Relaxed structures: PbTe

Biaxial strain was applied to PbTe in the (001) plane. Positive strain is tensile. The atoms and the rest of the lattice relaxed, so that the only stress is the imposed one.

PbTe (Fm-3m), relaxed in PBEsol (VASP):
{"group": "Fm-3m", "cell": {"a": 6.444}, "sites": [["Pb", "4b", 0, 0, 0.5], ["Te", "4a", 0, 0, 0]]}

PbTe (Fm-3m), +0.5% biaxial strain in the (001) plane, relaxed in PBEsol (VASP):
{"group": "I4/mmm", "cell": {"a": 4.579, "c": 6.441}, "sites": [["Pb", "2b", 0, 0, 0.5], ["Te", "2a", 0, 0, 0]]}

PbTe (Fm-3m), +0.5% biaxial strain in the (001) plane, relaxed in PBE (Quantum ESPRESSO):
{"group": "I4/mmm", "cell": {"a": 4.663, "c": 6.559}, "sites": [["Pb", "2b", 0, 0, 0.5], ["Te", "2a", 0, 0, 0]]}

PbTe (Fm-3m), +1% biaxial strain in the (001) plane, relaxed in PBEsol (VASP):
{"group": "I4/mmm", "cell": {"a": 4.602, "c": 6.439}, "sites": [["Pb", "2b", 0, 0, 0.5], ["Te", "2a", 0, 0, 0]]}

PbTe (Fm-3m), +1% biaxial strain in the (001) plane, relaxed in PBE (Quantum ESPRESSO):
{"group": "I4/mmm", "cell": {"a": 4.687, "c": 6.555}, "sites": [["Pb", "2b", 0, 0, 0.5], ["Te", "2a", 0, 0, 0]]}

PbTe (Fm-3m), +1.5% biaxial strain in the (001) plane, relaxed in PBEsol (VASP):
{"group": "I4/mmm", "cell": {"a": 4.625, "c": 6.436}, "sites": [["Pb", "2b", 0, 0, 0.5], ["Te", "2a", 0, 0, 0]]}

PbTe (Fm-3m), +1.5% biaxial strain in the (001) plane, relaxed in PBE (Quantum ESPRESSO):
{"group": "I4/mmm", "cell": {"a": 4.71, "c": 6.551}, "sites": [["Pb", "2b", 0, 0, 0.5], ["Te", "2a", 0, 0, 0]]}

PbTe (Fm-3m), +1.5% biaxial strain in the (001) plane, other dimensions held, relaxed in PBEsol (VASP):
{"group": "I4/mmm", "cell": {"a": 4.625, "c": 6.444}, "sites": [["Pb", "2b", 0, 0, 0.5], ["Te", "2a", 0, 0, 0]]}

PbTe (Fm-3m), +1.5% biaxial strain in the (001) plane, other dimensions held, relaxed in PBE (Quantum ESPRESSO):
{"group": "I4/mmm", "cell": {"a": 4.71, "c": 6.562}, "sites": [["Pb", "2b", 0, 0, 0.5], ["Te", "2a", 0, 0, 0]]}
